Relaxed structures: Ba2V2O5

One point defect at a time was put into Ba2V2O5: V vacancy; Ba vacancy (12-fold site). The perfect cell has 36 atoms. Its lattice was held, and the atoms relaxed.

A neutral V vacancy in Ba2V2O5 (P4/mmm), 36-atom cell, spin-polarized, relaxed in r2SCAN:
{"group": "I4mm", "cell": {"a": 7.773, "c": 16.248}, "sites": [["Ba", "8c", 0.2431, 0.2431, 0.2476], ["Ba", "8c", 0.2488, 0.2488, 0.0018], ["O", "2a", 0, 0, 0.26], ["O", "2a", 0, 0, 0.7522], ["O", "4b", 0, 0.5, 0.249], ["O", "8d", 0, 0.2452, 0.6234], ["O", "8d", 0, 0.2467, 0.3829], ["O", "8d", 0, 0.2469, 0.8818], ["O", "8d", 0, 0.2834, 0.1062], ["V", "2a", 0, 0, 0.3666], ["V", "2a", 0, 0, 0.635], ["V", "2a", 0, 0, 0.8623], ["V", "4b", 0, 0.5, 0.1354], ["V", "4b", 0, 0.5, 0.3746]]}

A neutral V vacancy in Ba2V2O5 (P4/mmm), 36-atom cell, spin-polarized, relaxed in PBEsol (doubtful):
{"group": "I4mm", "cell": {"a": 7.724, "c": 16.042}, "sites": [["Ba", "8c", 0.2421, 0.2421, 0.2473], ["Ba", "8c", 0.2491, 0.2491, 0.5023], ["O", "2a", 0, 0, 0.2604], ["O", "2a", 0, 0, 0.7523], ["O", "4b", 0, 0.5, 0.2496], ["O", "8d", 0, 0.2465, 0.6256], ["O", "8d", 0, 0.2478, 0.88], ["O", "8d", 0, 0.2482, 0.3814], ["O", "8d", 0, 0.2814, 0.1069], ["V", "2a", 0, 0, 0.3709], ["V", "2a", 0, 0, 0.6336], ["V", "2a", 0, 0, 0.8649], ["V", "4b", 0, 0.5, 0.1353], ["V", "4b", 0, 0.5, 0.3712]]}

A neutral Ba vacancy (12-fold site) in Ba2V2O5 (P4/mmm), 36-atom cell, spin-polarized, relaxed in r2SCAN:
{"group": "I4/mmm", "cell": {"a": 7.773, "c": 16.248}, "sites": [["Ba", "2a", 0, 0, 0], ["Ba", "4c", 0, 0.5, 0], ["Ba", "4d", 0, 0.5, 0.25], ["Ba", "4e", 0, 0, 0.2451], ["O", "8h", 0.2457, 0.2457, 0.5], ["O", "16n", 0, 0.2501, 0.3639], ["O", "16n", 0, 0.2524, 0.1288], ["V", "16m", 0.2421, 0.2421, 0.3868]]}

A neutral Ba vacancy (12-fold site) in Ba2V2O5 (P4/mmm), 36-atom cell, spin-polarized, relaxed in PBEsol:
{"group": "I4/mmm", "cell": {"a": 7.724, "c": 16.042}, "sites": [["Ba", "2a", 0, 0, 0], ["Ba", "4c", 0, 0.5, 0], ["Ba", "4d", 0, 0.5, 0.25], ["Ba", "4e", 0, 0, 0.2471], ["O", "8h", 0.2486, 0.2486, 0.5], ["O", "16n", 0, 0.2507, 0.3668], ["O", "16n", 0, 0.2515, 0.1286], ["V", "16m", 0.2437, 0.2437, 0.3848]]}
